Relaxed structures: CsCaF3

In CsCaF3, one Ca atom in 7 was replaced by Sr or Bi. All runs used one cell of 35 atoms, in which the atoms and the lattice relaxed.

Sr substituting for Ca in CsCaF3 (Pm-3m), 1 in 7, relaxed in PBEsol (VASP):
{"group": "R-3", "cell": {"a": 16.953, "c": 7.85}, "sites": [["Ca", "18f", 0.0489, 0.8083, 0.6622], ["Cs", "3b", 0, 0, 0.5], ["Cs", "18f", 0.0478, 0.8088, 0.167], ["F", "9d", 0, 0.5, 0.5], ["F", "18f", 0.0241, 0.4038, 0.8374], ["F", "18f", 0.0248, 0.901, 0.825], ["F", "18f", 0.0716, 0.2161, 0.4999], ["Sr", "3a", 0, 0, 0]]}

Bi substituting for Ca in CsCaF3 (Pm-3m), 1 in 7, spin-polarized, relaxed in PBEsol (VASP):
{"group": "R-3", "cell": {"a": 17.128, "c": 7.72}, "sites": [["Bi", "3a", 0, 0, 0], ["Ca", "18f", 0.0484, 0.8081, 0.665], ["Cs", "3b", 0, 0, 0.5], ["Cs", "18f", 0.0483, 0.8069, 0.1696], ["F", "9d", 0, 0.5, 0.5], ["F", "18f", 0.0211, 0.402, 0.8403], ["F", "18f", 0.0247, 0.8896, 0.8613], ["F", "18f", 0.0699, 0.2098, 0.5001]]}
